Relaxed structures: LaCuOSe

The amount of Sr in LaCuOSe was varied, by putting it in place of one La atom in cells of 32 and 16 atoms. In each cell the atoms and the lattice relaxed.

Sr substituting for La in LaCuOSe (P4/nmm), 12.5% Sr, relaxed in r2SCAN (VASP):
{"group": "I4mm", "cell": {"a": 8.124, "c": 17.814}, "sites": [["Cu", "8d", 0, 0.2492, 0], ["Cu", "8d", 0, 0.2497, 0.5], ["La", "2a", 0, 0, 0.1805], ["La", "4b", 0, 0.5, 0.1823], ["La", "8c", 0.2485, 0.2485, 0.8175], ["O", "8d", 0, 0.2477, 0.2491], ["O", "8d", 0, 0.2582, 0.7528], ["Se", "2a", 0, 0, 0.4182], ["Se", "2a", 0, 0, 0.9175], ["Se", "4b", 0, 0.5, 0.4188], ["Se", "8c", 0.2494, 0.2494, 0.0816], ["Sr", "2a", 0, 0, 0.6782]]}

Sr substituting for La in LaCuOSe (P4/nmm), 12.5% Sr, relaxed in PBEsol (VASP):
{"group": "I4mm", "cell": {"a": 8.046, "c": 17.458}, "sites": [["Cu", "8d", 0, 0.2491, 0.9997], ["Cu", "8d", 0, 0.25, 0.4999], ["La", "2a", 0, 0, 0.1791], ["La", "4b", 0, 0.5, 0.1811], ["La", "8c", 0.2489, 0.2489, 0.8189], ["O", "8d", 0, 0.2477, 0.2492], ["O", "8d", 0, 0.2581, 0.7529], ["Se", "2a", 0, 0, 0.4172], ["Se", "2a", 0, 0, 0.9163], ["Se", "4b", 0, 0.5, 0.4175], ["Se", "8c", 0.2494, 0.2494, 0.0825], ["Sr", "2a", 0, 0, 0.6778]]}

Sr substituting for La in LaCuOSe (P4/nmm), 25% Sr, relaxed in r2SCAN (VASP):
{"group": "I4mm", "cell": {"a": 5.76, "c": 17.999}, "sites": [["Cu", "8c", 0.2497, 0.2497, 0.9998], ["La", "2a", 0, 0, 0.185], ["La", "4b", 0, 0.5, 0.3149], ["O", "8c", 0.2446, 0.2446, 0.2519], ["Se", "2a", 0, 0, 0.4206], ["Se", "2a", 0, 0, 0.9199], ["Se", "4b", 0, 0.5, 0.0793], ["Sr", "2a", 0, 0, 0.6789]]}

Sr substituting for La in LaCuOSe (P4/nmm), 25% Sr, relaxed in PBEsol (VASP):
{"group": "I4mm", "cell": {"a": 5.706, "c": 17.635}, "sites": [["Cu", "8c", 0.2497, 0.2497, 0.9996], ["La", "2a", 0, 0, 0.1839], ["La", "4b", 0, 0.5, 0.3165], ["O", "8c", 0.2446, 0.2446, 0.2521], ["Se", "2a", 0, 0, 0.4191], ["Se", "2a", 0, 0, 0.9184], ["Se", "4b", 0, 0.5, 0.0802], ["Sr", "2a", 0, 0, 0.6783]]}
